LaAg2 (I4/mmm)

LaAg2 was built from YAg2 (I4/mmm) by replacing Y by La.

The geometry is from r2SCAN (our DFT code, 500 eV cutoff) under symmetry constraints. Values from the hybrid HSE06 (our DFT code) follow a separate relaxation.

Computing times, on virtual CPUs of a shared AMD EPYC server
Method | k-points | One run
r2SCAN (our DFT code) | 11×11×11 | 42 s on 1 CPU
MS2 (GPAW) | 11×11×11 | not given
HSE06 (our DFT code) | 9×9×9 | 32 s on 6 CPUs
One run is the wall time to compute the 3-atom cell from scratch, at fixed geometry with those k-points, plus any analysis of its bands, orbitals and charges, which differs between methods.

The plasma energy is the unscreened one, from the bands' slopes on the Fermi surface, which was sampled on a fine grid of its own, and not on the k-mesh. It is not the plasmon's energy, which is shifted by transitions between bands. Among metals that have been measured, Drude fits to optical data mostly come within 10% of such values for simple and noble metals. They are up to about 40% lower for transition metals and their compounds, and lower still for strongly correlated ones. The mean over directions is a root mean square. The product ρλ of resistivity and mean free path follows from the Fermi surface alone, which was sampled on a fine grid of its own, and not on the k-mesh. It assumes one mean free path λ for all electrons, and gives neither ρ nor λ by itself. The smaller it is, the less resistivity a thin film's or wire's surfaces add. As a guide to real films it is rough: among metals that have been measured, fits to resistivity against thickness match it for some, and are larger for most, at times tenfold. The mean over directions is a harmonic one. HSE06 tends to make a metal's bands too wide and its moments too large, so a GGA is often nearer to measurement.

The crystal is tetragonal (I4/mmm). Its primitive cell in POSCAR format:
LaAg2
1.0
-3.7994 0 0
0 3.7994 0
1.8997 -1.8997 -4.9957
La Ag
1 2
Direct
0 0 0
0.6834 0.6834 0.3669
0.3166 0.3166 0.6331

At 0 K, r2SCAN finds no imaginary vibration at the zone centre, though PBEsol in our DFT code finds an imaginary vibration in a supercell of 192 atoms, which may only come from too few k-points.

Formation energy (eV/atom): r2SCAN gives −0.230, HSE06 gives −0.255
Volume per atom (Å³): r2SCAN gives 24.04, HSE06 gives 24.56
Drude plasma energy (mean over directions), in eV: r2SCAN gives 4.65
Resistivity times mean free path, ρλ (mean over directions), in 10⁻¹⁶ Ω m²: r2SCAN gives 14.2

It has no band gap in r2SCAN. It has none in HSE06 either.